Computed properties of Ir2P2TeS (P21)

This crystal was built from IrPTe (P213) by replacing 50% of the Te by S in an ordered pattern.

The geometry is from HSE06 (our DFT code, 420 eV cutoff) under symmetry constraints. Values from r2SCAN (our DFT code) and the machine-learned potential PET-OMat-S follow a separate relaxation.

Computing times, on virtual CPUs of a shared AMD EPYC server
Method | k-points | One run
HSE06 (our DFT code) | 4×4×4 | 2.3 min on 2 CPUs
r2SCAN (our DFT code) | 4×4×4 | 73 s on 1 CPU
r2SCAN+D3(BJ)-ATM (our DFT code) | 4×4×4 | 54 s on 1 CPU
TASK (GPAW) | 4×4×4 | not given
r2SCAN0 (our DFT code) | 3×3×3 | 68 s on 2 CPUs
PET-OMat-S | n/a | under 1 s on 1 CPU
One run is the wall time to compute the 12-atom cell from scratch, at fixed geometry with those k-points, plus any analysis of its bands, orbitals and charges, which differs between methods. Semilocal runs correct the energies, forces and stresses of r2SCAN0 (our DFT code) for a coarse k-mesh, and a single run's time leaves them out.

Spin-orbit coupling is left out of the properties listed below, though the crystal holds Ir and Te. The formation energy's elemental references include orthorhombic P and the S8 molecule.

The crystal is monoclinic (P21). Its primitive cell in fractional coordinates:
a, b, c = 5.85, 5.857, 5.857 Å; α, β, γ = 90°, 90°, 88.49°
P 0.8605 0.8549 0.861
P 0.6395 0.1451 0.361
P 0.3713 0.6256 0.1302
P 0.1287 0.3744 0.6302
S 0.6392 0.6379 0.639
S 0.8608 0.3621 0.139
Te 0.1311 0.8699 0.3676
Te 0.3689 0.1301 0.8676
Ir 0.26 0.2713 0.2653
Ir 0.24 0.7287 0.7653
Ir 0.7667 0.2439 0.7369
Ir 0.7333 0.7561 0.2369

Property | HSE06 | r2SCAN | PET-OMat-S
Band gap (eV) | 1.75 | 1.26 | n/a
Formation energy (eV/atom) | −0.734 | −0.640 | −0.549
Volume per atom (Å³) | 16.72 | 17.01 | 17.20
Bulk modulus (GPa) | n/a | n/a | 164
Harmonic-mean electron mass (m_e) | n/a | 0.660 | n/a

In HSE06 the gap is indirect. r2SCAN0 typically makes a semiconductor's gap 0.7 eV too wide. The hybrid r2SCAN0 in our DFT code disagrees on the band gap, giving 2.64 eV.

At 0 K, HSE06 finds no imaginary vibration at the zone centre. Its HSE06 energy of mixing from IrPTe and IrPS in the P213 structure is +96 meV/atom.